Relaxed structures: Sr3CdF8

In Sr3CdF8, every Cd atom was replaced by Ca or Ba. Each began in the structure of Sr3CdF8, and the atoms and the lattice relaxed within its symmetry.

Sr3CaF8 (Pm-3m), relaxed in PBE (Quantum ESPRESSO):
{"group": "Pm-3m", "cell": {"a": 5.772}, "sites": [["Ca", "1a", 0, 0, 0], ["F", "8g", 0.2441, 0.2441, 0.2441], ["Sr", "3c", 0, 0.5, 0.5]]}

BaSr3F8 (Pm-3m), relaxed in PBE (Quantum ESPRESSO):
{"group": "Pm-3m", "cell": {"a": 5.965}, "sites": [["Ba", "1a", 0, 0, 0], ["F", "8g", 0.2572, 0.2572, 0.2572], ["Sr", "3c", 0, 0.5, 0.5]]}
